Computed properties of Pb5GeSi2 (Cm)

This crystal was built from Ge3Si (R3m; itself made from Ge by substitution) by replacing 83.3% of the Ge by Sn in an ordered pattern, then replacing Sn by Pb.

Method
Structure relaxed by r2SCAN in the program VASP. Relaxed separately: PBE (VASP) and the machine-learned potential PET-OMat-S.

Computing times, on virtual CPUs of a shared server
Method | k-points | One run
r2SCAN (VASP) | 8×8×5 | not given
r2SCAN (GPAW) | 8×8×5 | 17 min on 8 CPUs
PBE (VASP) | 8×8×5 | not given
r2SCAN+D3(BJ) (GPAW) | 8×8×5 | 20 min on 8 CPUs
PET-OMat-S | n/a | under 1 s on 1 CPU
One run is the wall time to compute the 8-atom cell from scratch, at fixed geometry with those k-points, plus any analysis of its bands, orbitals and charges, which differs between methods.

The density of states is a broadened average over interpolated bands, and can be 20% or more from the value at the Fermi level itself.

Structure
The crystal is monoclinic (Cm). Its primitive cell in JSON:
{"lattice_angstrom": [[-2.2446, 3.8878, 0.0], [-0.0122, 2.5848, -7.4807], [-6.8526, -3.9563, -0.0389]], "species": ["Si", "Si", "Pb", "Pb", "Pb", "Pb", "Pb", "Ge"], "fractional": [[0.8147, 0.3707, 0.0548], [0.3101, 0.3798, 0.5686], [0.9942, 0.0116, 0.9846], [0.4887, 0.0226, 0.5247], [0.0661, 0.8679, 0.3084], [0.7482, 0.5035, 0.7499], [0.2653, 0.4694, 0.2456], [0.5627, 0.8745, 0.8134]]}

Properties
Formation energy (eV/atom): r2SCAN gives 0.332, PBE gives 0.373, PET-OMat-S gives 0.380
Volume per atom (Å³): r2SCAN gives 33.24, PBE gives 34.65, PET-OMat-S gives 34.53
Density of states at E_F (states/eV per atom): r2SCAN gives 0.16, PBE gives 0.21

It has no band gap in r2SCAN.

Stability
At 0 K, PET-OMat-S finds a vibration that is very soft or unstable. In r2SCAN it is unstable against its elements.